Computed properties of Al8N3As4Sb (P3m1)

Al8N3As4Sb was built from Ga8N3As4Sb (P3m1; itself made from GaAs by substitution) by replacing Ga by Al.

r2SCAN: meta-GGA DFT (VASP), gave the structure
PBEsol: plane-wave DFT (VASP), relaxed for itself
MACE-MPA-0: machine-learned potential, relaxed for itself

Computing times, on virtual CPUs of a shared Intel Xeon server
Method | k-points | One run
r2SCAN (VASP) | 10×10×1 | 6.3 min on 2 CPUs
PBEsol (VASP) | 10×10×1 | 3.5 min on 1 CPU
TM (VASP) | 10×10×1 | 6.9 min on 1 CPU
HSE06 (VASP) | 10×10×1 | 18 min on 16 CPUs
MACE-MPA-0 | n/a | under 1 s on 1 CPU
One run is the wall time to compute the 16-atom cell from scratch, at fixed geometry with those k-points, plus any analysis of its bands, orbitals and charges, which differs between methods. HSE06 (VASP) takes its exact exchange from every second k-point along each axis.

The crystal is trigonal (P3m1). Its primitive cell in extended XYZ format, in Å:
16
Lattice="3.7072 0 0 -1.8536 3.2105 0 0 0 24.6709" pbc="T T T"
N 1.854 1.07 1.956
N 1.854 1.07 15.102
N 1.854 1.07 20.871
Al 1.854 1.07 5.785
Al 0 0 2.369
Al 1.854 1.07 13.242
Al 0 0 9.21
Al 1.854 1.07 18.996
Al 0 0 15.56
Al 1.854 1.07 0.075
Al 0 0 21.307
As 0 0 4.826
As 1.854 1.07 8.247
As 0 0 17.99
As 0 0 23.751
Sb 0 0 11.863

Property | Method and value
Formation energy (eV/atom) | r2SCAN gives −0.485, PBEsol gives −0.356, MACE-MPA-0 gives −0.472
Volume per atom (Å³) | r2SCAN gives 18.35, PBEsol gives 18.32, MACE-MPA-0 gives 18.33
Bulk modulus (GPa) | MACE-MPA-0 gives 85

It has no band gap in r2SCAN.

At 0 K, MACE-MPA-0 finds no imaginary vibration in a supercell of 64 atoms.